Crystal record: CdMg4S3Te2 (R3m)

CdMg4S3Te2 was derived from CdZn4S3Te2 (R3m; itself made from ZnS by substitution) by replacing Zn by Mg.

Method
The geometry is from PBE (VASP, 500 eV cutoff) under symmetry constraints. Values from the machine-learned potential PET-OMAD-S follow a separate relaxation.

Computing times, on virtual CPUs of a shared server
Method | k-points | One run
PBE (VASP) | 9×9×9 | 2.8 min on 4 CPUs
PET-OMAD-S | n/a | under 1 s on 1 CPU
One run is the wall time to compute the 10-atom cell from scratch, at fixed geometry with those k-points, plus any analysis of its bands, orbitals and charges, which differs between methods.

Spin-orbit coupling is left out of the properties listed below, though the crystal holds Te. The formation energy's elemental references include the S8 molecule.

Structure
The crystal is trigonal (R3m). Its primitive cell in fractional coordinates:
a, b, c = 4.281, 4.281, 17.675 Å; α, β, γ = 96.96°, 96.96°, 60°
S 0.9136 0.9136 0.7409
S 0.5209 0.5209 0.5626
S 0.049 0.049 0.147
Mg 0.26 0.26 0.7799
Mg 0.8668 0.8668 0.6004
Mg 0.4742 0.4742 0.4226
Mg 0.0022 0.0022 0.0065
Cd 0.7312 0.7312 0.1936
Te 0.3134 0.3134 0.9402
Te 0.7854 0.7854 0.3563

Cd has 3 S at 2.60 and 1 Te at 2.85 Å.

Properties
Property | PBE | PET-OMAD-S
Band gap (eV) | 0.82 | n/a
Formation energy (eV/atom) | −1.009 | −0.993
Volume per atom (Å³) | 27.78 | 26.83
Harmonic-mean electron mass (m_e) | 0.209 | n/a
Harmonic-mean hole mass (m_e) | 0.49 | n/a

In PBE the gap is direct; the valence edge is mainly Te p; the conduction edge is mainly Cd s and S s. Local-orbital PBE in the program CP2K has no result, as it failed a test of convergence.

Stability
At 0 K, PET-OMAD-S finds almost no stiffness against one strain.